Relaxed structures: La5P4S

In La5P4S, one P atom in 12 (site 1 of 2) was replaced by B, As or Se. All runs used one cell of 30 atoms, in which the atoms and the lattice relaxed.

La5P4S (C2/m), relaxed in r2SCAN:
{"group": "C2/m", "cell": {"a": 7.385, "b": 21.343, "c": 4.268, "beta": 125.25}, "sites": [["La", "2a", 0, 0, 0], ["La", "4g", 0, 0.2001, 0], ["La", "4g", 0, 0.3975, 0], ["P", "4h", 0, 0.0985, 0.5], ["P", "4h", 0, 0.3014, 0.5], ["S", "2d", 0, 0.5, 0.5]]}

La5P4S (C2/m), relaxed in PBEsol:
{"group": "C2/m", "cell": {"a": 7.277, "b": 21.029, "c": 4.208, "beta": 125.25}, "sites": [["La", "2a", 0, 0, 0], ["La", "4g", 0, 0.2002, 0], ["La", "4g", 0, 0.3982, 0], ["P", "4h", 0, 0.0987, 0.5], ["P", "4h", 0, 0.3013, 0.5], ["S", "2d", 0, 0.5, 0.5]]}

La5P4S (C2/m), relaxed in HSE06:
{"group": "C2/m", "cell": {"a": 7.352, "b": 21.254, "c": 4.25, "beta": 125.24}, "sites": [["La", "2a", 0, 0, 0], ["La", "4g", 0, 0.2001, 0], ["La", "4g", 0, 0.3972, 0], ["P", "4h", 0, 0.0985, 0.5], ["P", "4h", 0, 0.3013, 0.5], ["S", "2d", 0, 0.5, 0.5]]}

B substituting for P (site 1 of 2) in La5P4S (C2/m), 1 in 12, relaxed in r2SCAN:
30
Lattice="4.2612 6.0149 0 -8.5231 6.0154 0 -2.1306 -3.0075 10.6494" pbc="T T T"
La -4.262 6.015 0.011
La 0.075 6.007 0.077
La 4.186 6.023 0.077
B 2.13 6.015 2.031
P -6.384 6.031 2.103
P -2.14 5.999 2.103
La -2.13 2.912 2.168
La 2.13 3.103 2.168
La -2.131 9.023 2.183
La -0.039 0.008 4.208
P -4.271 3.008 4.239
P 0 3.008 4.235
La -4.262 6.015 4.248
La 0.039 6.007 4.208
P -4.252 9.023 4.239
P -2.131 0 6.422
La -6.392 3.008 6.397
La -2.126 3.01 6.394
La 2.125 3.005 6.394
P -6.408 6.015 6.407
P -2.115 6.015 6.407
La -4.253 0.002 8.478
La -0.009 -0.001 8.478
P 0 3.008 8.533
La -4.262 6.015 8.472
P -8.541 3.008 8.567
P -4.243 3.007 8.567
S -6.402 0.011 10.643
S -2.131 0 10.644
S -6.383 6.004 10.643

B substituting for P (site 1 of 2) in La5P4S (C2/m), 1 in 12, relaxed in PBEsol:
30
Lattice="4.1975 5.926 0 -8.3908 5.923 0 -2.0987 -2.963 10.4839" pbc="T T T"
S 0.001 2.962 0.001
La -4.195 5.924 0.01
La 0.057 5.918 0.056
La 4.142 5.933 0.056
B 2.099 5.925 2.009
La -2.098 2.896 2.122
La 2.1 3.029 2.122
P -6.29 5.946 2.074
P -2.1 5.902 2.074
La -2.096 8.887 2.132
La -0.034 0.006 4.157
P -4.203 2.961 4.172
P 0.001 2.962 4.164
La -4.195 5.924 4.19
La 0.035 5.919 4.157
P -4.187 8.887 4.172
P -2.098 0 6.319
La -6.293 2.961 6.297
La -2.091 2.963 6.29
La 2.092 2.962 6.29
P -6.314 5.923 6.3
P -2.075 5.925 6.3
La -4.187 -0.002 8.362
La -0.009 0.001 8.362
P -8.416 2.961 8.437
P -4.171 2.961 8.437
P 0.001 2.962 8.404
La -4.195 5.924 8.352
S -6.285 5.917 10.479
S -2.105 5.931 10.479

B substituting for P (site 1 of 2) in La5P4S (C2/m), 1 in 12, relaxed in HSE06:
30
Lattice="4.2437 5.9903 0 -8.4894 5.9917 0 -2.1219 -2.9951 10.6062" pbc="T T T"
La -4.245 5.991 0.012
La 0.079 5.982 0.081
La 4.164 5.999 0.081
B 2.122 5.991 2.027
P -6.357 6.005 2.095
P -2.133 5.977 2.095
La -2.121 2.892 2.16
La 2.12 3.098 2.16
La -2.123 8.986 2.178
La -0.041 0.009 4.187
P -4.254 2.997 4.223
P 0 2.995 4.22
La -4.245 5.991 4.229
La 0.04 5.982 4.187
P -4.236 8.985 4.223
P -2.122 0 6.398
La -6.367 2.996 6.371
La -2.117 2.998 6.368
La 2.116 2.993 6.368
P -6.382 5.992 6.382
P -2.108 5.99 6.382
La -4.235 0.002 8.441
La -0.009 -0.002 8.441
La -4.245 5.991 8.435
P -8.506 2.997 8.53
P -4.228 2.995 8.53
P 0 2.995 8.495
S -6.378 0.014 10.599
S -2.122 0 10.598
S -6.356 5.978 10.599

As substituting for P (site 1 of 2) in La5P4S (C2/m), 1 in 12, relaxed in r2SCAN:
30
Lattice="4.2774 6.0415 0 -8.5463 6.0355 0 -2.1387 -3.0207 10.6886" pbc="T T T"
S -4.274 3.02 -0.001
S -4.269 9.055 -0.001
P -6.406 6.027 2.104
P -2.137 6.048 2.104
As 2.14 6.041 2.108
La -2.135 3.053 2.195
La -6.408 9.022 2.195
La -2.133 9.058 2.193
P -4.274 3.02 4.247
P 0.001 3.02 4.25
P -4.27 9.055 4.247
La -8.526 6.033 4.301
La -4.272 6.038 4.281
La -0.018 6.042 4.301
P -2.137 -0.001 6.446
La -6.41 3.017 6.41
La -2.137 3.016 6.41
La 2.14 3.023 6.41
P -6.404 6.037 6.448
P -2.14 6.038 6.448
La -4.276 -0.005 8.498
La 0.002 0.003 8.498
La -4.272 6.038 8.499
P -8.541 3.017 8.575
P -4.28 3.017 8.575
P 0.001 3.02 8.578
S -2.137 -0.001 10.685
La -10.663 3.012 10.662
La -6.41 3.017 10.686
La -2.158 3.021 10.662

As substituting for P (site 1 of 2) in La5P4S (C2/m), 1 in 12, relaxed in PBEsol:
30
Lattice="4.2174 5.9547 0 -8.425 5.9478 0 -2.1087 -2.9774 10.5306" pbc="T T T"
S -4.213 2.975 0
S -4.209 8.925 0
La -2.104 3.011 2.147
P -6.316 5.938 2.077
P -2.106 5.962 2.077
As 2.11 5.954 2.081
La -6.317 8.889 2.147
La -2.102 8.927 2.144
P -4.213 2.976 4.184
P 0.002 2.976 4.187
La -8.403 5.945 4.241
La -4.211 5.95 4.22
La -0.019 5.955 4.241
P -4.209 8.924 4.184
La -6.32 2.973 6.312
La -2.107 2.973 6.313
La 2.111 2.98 6.313
P -2.107 -0.001 6.35
P -6.311 5.95 6.354
P -2.11 5.95 6.354
La -4.216 -0.005 8.388
La 0.002 0.003 8.388
P -8.418 2.973 8.443
P -4.221 2.973 8.443
P 0.002 2.976 8.448
La -4.211 5.95 8.39
S -2.107 -0.001 10.528
La -10.511 2.968 10.504
La -6.32 2.973 10.528
La -2.128 2.978 10.504

As substituting for P (site 1 of 2) in La5P4S (C2/m), 1 in 12, relaxed in HSE06:
30
Lattice="4.2597 6.0165 0 -8.5082 6.0086 0 -2.1298 -3.0083 10.6444" pbc="T T T"
S -4.255 3.006 -0.001
S -4.249 9.016 -0.001
P -6.377 6 2.096
P -2.127 6.022 2.096
As 2.132 6.015 2.1
La -2.125 3.042 2.191
La -6.379 8.981 2.191
La -2.122 9.02 2.188
P -4.255 3.007 4.23
P 0.002 3.007 4.233
P -4.25 9.016 4.23
La -8.487 6.006 4.284
La -4.252 6.011 4.263
La -0.018 6.017 4.284
P -2.128 -0.001 6.419
La -6.382 3.003 6.383
La -2.128 3.003 6.384
La 2.131 3.011 6.384
P -6.375 6.011 6.422
P -2.13 6.012 6.422
La -4.257 -0.006 8.458
La 0.001 0.003 8.458
P -8.503 3.002 8.539
P -4.261 3.003 8.539
P 0.002 3.007 8.542
La -4.252 6.011 8.459
S -2.128 -0.001 10.641
La -10.615 2.998 10.617
La -6.382 3.003 10.642
La -2.149 3.008 10.617

Se substituting for P (site 1 of 2) in La5P4S (C2/m), 1 in 12, relaxed in r2SCAN:
30
Lattice="4.2699 6.0341 0 -8.5369 6.0321 0 -2.1349 -3.017 10.6789" pbc="T T T"
S -4.261 3.008 0.005
S 0 3.017 0.009
S -4.275 9.057 0.005
P -6.415 6.025 2.104
P -2.121 6.041 2.104
Se 2.135 6.034 2.11
La -2.137 3.098 2.195
La -6.399 8.968 2.195
La -2.133 9.05 2.186
P -4.26 3.01 4.236
P 0 3.017 4.232
P -4.276 9.055 4.236
La -8.492 6.025 4.332
La -4.268 6.033 4.285
La -0.044 6.04 4.332
P -2.134 0 6.426
La -6.403 3.016 6.403
La -2.138 3.013 6.403
La 2.138 3.021 6.403
P -6.397 6.033 6.438
P -2.139 6.032 6.438
La -4.273 -0.005 8.491
La 0.004 0.004 8.491
La -4.268 6.033 8.491
P -8.53 3.016 8.567
P -4.276 3.015 8.567
P 0 3.017 8.589
La -10.617 3.009 10.617
La -2.189 3.023 10.617
La -6.403 3.016 10.673

Se substituting for P (site 1 of 2) in La5P4S (C2/m), 1 in 12, relaxed in PBEsol:
30
Lattice="4.2096 5.9468 0 -8.4176 5.9457 0 -2.1048 -2.9734 10.5197" pbc="T T T"
S -4.203 2.967 0.004
S 0 2.973 0.007
S -4.214 8.926 0.004
La -2.107 3.044 2.145
P -6.324 5.937 2.077
Se 2.105 5.947 2.085
P -2.093 5.955 2.077
La -6.31 8.848 2.145
La -2.104 8.919 2.138
P -4.201 2.967 4.173
P 0 2.973 4.17
La -4.209 5.946 4.221
P -4.216 8.925 4.173
La -8.377 5.94 4.263
La -0.04 5.952 4.263
P -2.105 0 6.331
La -6.313 2.973 6.305
La -2.108 2.971 6.307
P -6.306 5.946 6.344
P -2.111 5.946 6.344
La -6.309 8.922 6.307
La -4.213 -0.003 8.38
P -8.409 2.973 8.435
P -4.217 2.972 8.435
La -8.414 5.948 8.38
La -4.209 5.946 8.382
P 0 2.973 8.456
La -10.475 2.966 10.466
La -6.313 2.973 10.515
La -2.152 2.979 10.466

Se substituting for P (site 1 of 2) in La5P4S (C2/m), 1 in 12, relaxed in HSE06:
30
Lattice="4.251 6.0074 0 -8.4984 6.0049 0 -2.1255 -3.0037 10.6363" pbc="T T T"
S -4.242 2.994 0.005
S 0.001 3.003 0.01
S -4.256 9.018 0.005
P -6.386 5.998 2.096
P -2.112 6.014 2.096
Se 2.126 6.007 2.1
La -2.128 3.087 2.194
La -6.369 8.925 2.194
La -2.123 9.009 2.184
P -4.241 2.997 4.22
P 0.001 3.003 4.216
P -4.256 9.015 4.22
La -8.453 5.998 4.317
La -4.249 6.006 4.27
La -0.044 6.014 4.317
P -2.125 0 6.4
La -6.374 3.002 6.377
La -2.128 2.999 6.377
P -6.368 6.006 6.412
P -2.129 6.006 6.412
La -6.369 9.012 6.377
La -4.254 -0.005 8.45
P -8.491 3.002 8.533
P -4.257 3.002 8.533
La -8.494 6.009 8.45
La -4.249 6.006 8.45
P 0.001 3.003 8.555
La -10.567 2.994 10.571
La -6.374 3.002 10.63
La -2.181 3.01 10.571
